Relaxed structures: In2Ga2P3As

One point defect at a time was put into In2Ga2P3As: In-on-As antisite; In vacancy (next to 2 As and 2 P). The perfect cell has 32 atoms. Its lattice was held, and the atoms relaxed.

In2Ga2P3As (Pmm2), relaxed in PBEsol (VASP):
{"group": "Pmm2", "cell": {"a": 4.022, "b": 8.074, "c": 5.734}, "sites": [["As", "1b", 0, 0.5, 0.7714], ["Ga", "2g", 0, 0.243, 0.004], ["In", "1c", 0.5, 0, 0.5041], ["In", "1d", 0.5, 0.5, 0.4864], ["P", "1a", 0, 0, 0.771], ["P", "2h", 0.5, 0.2457, 0.2295]]}

A neutral In-on-As antisite in In2Ga2P3As (Pmm2), 32-atom cell, relaxed in PBEsol (VASP):
{"group": "Fmm2", "cell": {"a": 16.088, "b": 16.147, "c": 11.468}, "sites": [["As", "4a", 0, 0, 0.8685], ["As", "8d", 0.2339, 0, 0.3681], ["Ga", "8c", 0, 0.1286, 0.7557], ["Ga", "8c", 0, 0.1382, 0.2371], ["Ga", "16e", 0.2465, 0.1281, 0.2482], ["In", "4a", 0, 0, 0.3353], ["In", "8d", 0.1093, 0, 0.5276], ["In", "8d", 0.1315, 0, 0.0047], ["In", "16e", 0.1268, 0.2463, 0.4949], ["P", "8b", 0.25, 0.25, 0.3612], ["P", "8c", 0, 0.2494, 0.866], ["P", "16e", 0.1252, 0.1294, 0.6433], ["P", "16e", 0.1266, 0.1304, 0.1275]]}

A neutral In vacancy (next to 2 As and 2 P) in In2Ga2P3As (Pmm2), 32-atom cell, spin-polarized, relaxed in PBEsol (VASP):
{"group": "Fmm2", "cell": {"a": 16.088, "b": 16.147, "c": 11.468}, "sites": [["As", "8d", 0.0893, 0, 0.4928], ["As", "8d", 0.1355, 0, 0.9939], ["Ga", "16e", 0.1204, 0.1261, 0.3698], ["Ga", "16e", 0.1207, 0.1285, 0.8741], ["In", "4a", 0, 0, 0.1269], ["In", "8b", 0.25, 0.25, 0.1234], ["In", "8c", 0, 0.2358, 0.6258], ["In", "8d", 0.2309, 0, 0.6343], ["P", "8c", 0, 0.1083, 0.757], ["P", "8c", 0, 0.1323, 0.2495], ["P", "16e", 0.1239, 0.247, 0.4895], ["P", "16e", 0.2483, 0.1265, 0.7636]]}
